Computed properties of MgSiPAs (Cc)

The starting structure is a calculated one from the Open Quantum Materials Database.

Method
Structure relaxed by r2SCAN in our DFT code. Also run on that structure: the hybrid HSE06 (VASP) and PBEsol+SOC (VASP). Relaxed separately: PBEsol (our DFT code).

Computing times, on virtual CPUs of a shared AMD EPYC server
Method | k-points | One run
r2SCAN (our DFT code) | 5×5×5 | 68 s on 1 CPU
PBEsol (our DFT code) | 5×5×5 | 33 s on 1 CPU
PBEsol+SOC (VASP) | 5×5×5 | not given
r2SCAN+D4 (our DFT code) | 5×5×5 | 40 s on 1 CPU
rMS-RPBEl (VASP) | 5×5×5 | not given
HSE06 (VASP) | 3×3×3 | not given
DD-r2SCANH (VASP) | 3×3×3 | not given
One run is the wall time to compute the 8-atom cell from scratch, at fixed geometry with those k-points, plus any analysis of its bands, orbitals and charges, which differs between methods. One run of DD-r2SCANH (VASP) leaves out the run for its permittivity.

The formation energy's elemental references include orthorhombic P.

Properties
Property | Method and value
Band gap (eV) | r2SCAN gives 1.54, HSE06 gives 1.89, PBEsol gives 1.07, PBEsol+SOC gives 1.11
Formation energy (eV/atom) | r2SCAN gives −0.474, PBEsol gives −0.352
Volume per atom (Å³) | r2SCAN gives 22.07, PBEsol gives 21.95
Mean static permittivity | r2SCAN gives 10.5
Bulk modulus (GPa) | PBEsol gives 69
Harmonic-mean electron mass (m_e) | r2SCAN gives 0.347, PBEsol gives 0.346, PBEsol+SOC gives 0.344
Harmonic-mean hole mass (m_e) | r2SCAN gives 0.32, PBEsol gives 0.28, PBEsol+SOC gives 0.28
Mean electronic permittivity | r2SCAN gives 8.22

In r2SCAN the gap is direct; the valence edge is mainly As p and P p.

Stability
At 0 K, r2SCAN finds no imaginary vibration at the zone centre.

Structure
data_MgSiPAs
_symmetry_space_group_name_H-M 'Cc'
_symmetry_Int_Tables_number 9
_cell_length_a 8.23
_cell_length_b 8.232
_cell_length_c 6.596
_cell_angle_alpha 90
_cell_angle_beta 127.77
_cell_angle_gamma 90
loop_
_atom_site_label
_atom_site_fract_x
_atom_site_fract_y
_atom_site_fract_z
Mg1 0.4994 0.6316 0
Si1 0.4875 0.1198 0.0003
P1 0.3867 0.1032 0.2498
As1 0.3475 0.643 0.2505

Mg has 2 As at 2.61 to 2.62 and 2 P at 2.54 to 2.55 Å; Si has 2 As at 2.35 to 2.36 and 2 P at 2.26 Å.